Relaxed structures: TiMnCoPt

In TiMnCoPt, every Co atom was replaced by Fe or Ir. Each began in the structure of TiMnCoPt, and the atoms and the lattice relaxed within its symmetry.

TiMnCoPt (Pmmm), spin-polarized, relaxed in LDA (GPAW) (doubtful):
{"group": "Pmmm", "cell": {"a": 3.637, "b": 3.669, "c": 3.7}, "sites": [["Co", "1f", 0.5, 0.5, 0], ["Mn", "1d", 0.5, 0, 0.5], ["Pt", "1g", 0, 0.5, 0.5], ["Ti", "1a", 0, 0, 0]]}

TiMnCoPt (Pmmm), spin-polarized, relaxed in r2SCAN (our DFT code) (doubtful):
{"group": "Pmmm", "cell": {"a": 3.471, "b": 3.996, "c": 4.011}, "sites": [["Co", "1d", 0.5, 0, 0.5], ["Mn", "1g", 0, 0.5, 0.5], ["Pt", "1f", 0.5, 0.5, 0], ["Ti", "1a", 0, 0, 0]]}

TiMnIrPt (Pmmm), spin-polarized, relaxed in LDA (GPAW) (doubtful):
{"group": "Pmmm", "cell": {"a": 3.685, "b": 3.781, "c": 3.844}, "sites": [["Ir", "1f", 0.5, 0.5, 0], ["Mn", "1g", 0, 0.5, 0.5], ["Pt", "1d", 0.5, 0, 0.5], ["Ti", "1a", 0, 0, 0]]}

TiMnIrPt (Pmmm), spin-polarized, relaxed in r2SCAN (our DFT code) (doubtful):
{"group": "Pmmm", "cell": {"a": 3.6, "b": 3.977, "c": 4.093}, "sites": [["Ir", "1f", 0.5, 0.5, 0], ["Mn", "1g", 0, 0.5, 0.5], ["Pt", "1d", 0.5, 0, 0.5], ["Ti", "1a", 0, 0, 0]]}

TiMnIrPt (Pmmm), held on the lattice of TiMnCoPt, spin-polarized, relaxed in PBEsol (VASP) (doubtful):
{"group": "Pmmm", "cell": {"a": 3.585, "b": 3.778, "c": 3.848}, "sites": [["Ir", "1f", 0.5, 0.5, 0], ["Mn", "1g", 0, 0.5, 0.5], ["Pt", "1d", 0.5, 0, 0.5], ["Ti", "1a", 0, 0, 0]]}

TiMnIrPt (Pmmm), held on the lattice of TiMnCoPt, spin-polarized, relaxed in r2SCAN (our DFT code) (doubtful):
{"group": "Pmmm", "cell": {"a": 3.471, "b": 3.996, "c": 4.012}, "sites": [["Ir", "1d", 0.5, 0, 0.5], ["Mn", "1g", 0, 0.5, 0.5], ["Pt", "1f", 0.5, 0.5, 0], ["Ti", "1a", 0, 0, 0]]}
